Monoclinic HfNbSi2C4 from first principles

This crystal was modelled from HfSiC2 (Pmc21; itself made from SiC by substitution) by making a 1 + 1 superlattice of Hf and Nb (001) planes (on the ordered crystal's own axes).

How was it computed?
r2SCAN: meta-GGA DFT (VASP), gave the structure
HSE06: hybrid DFT (VASP), at the r2SCAN geometry
PBEsol: plane-wave DFT (GPAW), relaxed for itself

Computing times, on virtual CPUs of a shared Intel Xeon server
Method | k-points | One run
r2SCAN (VASP) | 12×9×7 | not given
r2SCAN (GPAW) | 12×9×7 | 4 min on 8 CPUs
PBEsol (GPAW) | 12×9×7 | 2.9 min on 4 CPUs
rSCAN (VASP) | 12×9×7 | not given
MN15-L (VASP) | 12×9×7 | not given
HSE06 (VASP) | 12×8×6 | not given
RPA@r2SCAN (VASP) | n/a | not given
PBEsol+DMFT (w2dynamics) | 10×8×6 | not given
One run is the wall time to compute the 8-atom cell from scratch, at fixed geometry with those k-points, plus any analysis of its bands, orbitals and charges, which differs between methods. HSE06 (VASP) takes its exact exchange from every second k-point along each axis. The RPA's time for a cell covers about twenty starts of its program, on the primitive cell and several k-meshes, which count as one run. DMFT's k-points and times are for primitive cells, which can have fewer atoms, and one run covers its bands and all the iterations of its loop.

The formation energy's elemental references include diamond-cubic C. HSE06 tends to make a metal's bands too wide and its moments too large, so a GGA is often nearer to measurement. The density of states is a broadened average over interpolated bands, and can be 20% or more from the value at the Fermi level itself.

Where are the atoms?
The crystal is monoclinic (Pm). Its primitive cell in extended XYZ format, in Å:
8
Lattice="-3.2928 0 0 0 -0.0217 -4.8251 0 -6.1664 -0.0283" pbc="T T T"
C 0 -4.277 -4.388
C -1.646 -5.361 -1.869
C -1.646 -0.784 -4.258
C 0 -1.967 -2.068
Si -1.646 -5.194 -4.819
Si -1.646 -1.003 -2.41
Nb 0 -4.16 -2.22
Hf 0 -2.039 -4.62

What does the calculation predict?
Method | Formation energy (eV/atom) | Volume per atom (Å³) | Density of states within 0.4 eV of E_F (states/eV per atom)
r2SCAN | −0.148 | 12.25 | 0.27
HSE06 | n/a | n/a | 0.20
PBEsol | −0.011 | 12.07 | 0.29

It has no band gap in r2SCAN. It has none in HSE06 either. Dynamical mean-field theory (PBEsol+DMFT in w2dynamics; U = 3 eV and J = 0.48 eV on Nb d) describes the paramagnet at 600 K. Such results depend on U and J. The paramagnet is a Fermi liquid. It has a mass enhancement of 1.1 and no large unscreened d moment.

What is known of its stability?
At 0 K, the machine-learned potential PET-MAD-S 1.6 finds no imaginary vibration in a supercell of 32 atoms. The RPA's numerical error is about 5 meV per atom in a crystal with a clear gap and 15 in one without, or at times three times that, so it doesn't resolve smaller differences. In RPA@r2SCAN (VASP), at the r2SCAN geometry, this crystal's formation energy from the elements is −0.038 eV/atom.